Relaxed structures: Sn2GePb

A uniaxial stress strained Sn2GePb along [001]. Positive strain is tensile. The atoms and the rest of the lattice relaxed, so that the only stress is the imposed one.

Sn2GePb (I-42d), -0.75% uniaxial strain along [001], relaxed in r2SCAN (VASP):
{"group": "I-42d", "cell": {"a": 6.472, "c": 12.689}, "sites": [["Ge", "4a", 0, 0, 0], ["Pb", "4b", 0, 0, 0.5], ["Sn", "8d", 0.2187, 0.75, 0.125]]}

Sn2GePb (I-42d), -0.75% uniaxial strain along [001], relaxed in PBEsol (GPAW):
{"group": "I-42d", "cell": {"a": 6.435, "c": 12.62}, "sites": [["Ge", "4a", 0, 0, 0], ["Pb", "4b", 0, 0, 0.5], ["Sn", "8d", 0.2195, 0.75, 0.125]]}

Sn2GePb (I-42d), +0.75% uniaxial strain along [001], relaxed in r2SCAN (VASP):
{"group": "I-42d", "cell": {"a": 6.44, "c": 12.881}, "sites": [["Ge", "4a", 0, 0, 0], ["Pb", "4b", 0, 0, 0.5], ["Sn", "8d", 0.2186, 0.75, 0.125]]}

Sn2GePb (I-42d), +0.75% uniaxial strain along [001], relaxed in PBEsol (GPAW):
{"group": "I-42d", "cell": {"a": 6.401, "c": 12.811}, "sites": [["Ge", "4a", 0, 0, 0], ["Pb", "4b", 0, 0, 0.5], ["Sn", "8d", 0.2194, 0.75, 0.125]]}

Sn2GePb (I-42d), +1.5% uniaxial strain along [001], relaxed in r2SCAN (VASP):
{"group": "I-42d", "cell": {"a": 6.424, "c": 12.977}, "sites": [["Ge", "4a", 0, 0, 0], ["Pb", "4b", 0, 0, 0.5], ["Sn", "8d", 0.2186, 0.75, 0.125]]}

Sn2GePb (I-42d), +1.5% uniaxial strain along [001], relaxed in PBEsol (GPAW):
{"group": "I-42d", "cell": {"a": 6.385, "c": 12.906}, "sites": [["Ge", "4a", 0, 0, 0], ["Pb", "4b", 0, 0, 0.5], ["Sn", "8d", 0.2193, 0.75, 0.125]]}

Sn2GePb (I-42d), +1.5% uniaxial strain along [001], other dimensions held, relaxed in r2SCAN (VASP):
{"group": "I-42d", "cell": {"a": 6.456, "c": 12.977}, "sites": [["Ge", "4a", 0, 0, 0], ["Pb", "4b", 0, 0, 0.5], ["Sn", "8d", 0.2186, 0.75, 0.125]]}

Sn2GePb (I-42d), +1.5% uniaxial strain along [001], other dimensions held, relaxed in PBEsol (GPAW):
{"group": "I-42d", "cell": {"a": 6.418, "c": 12.906}, "sites": [["Ge", "4a", 0, 0, 0], ["Pb", "4b", 0, 0, 0.5], ["Sn", "8d", 0.2194, 0.75, 0.125]]}
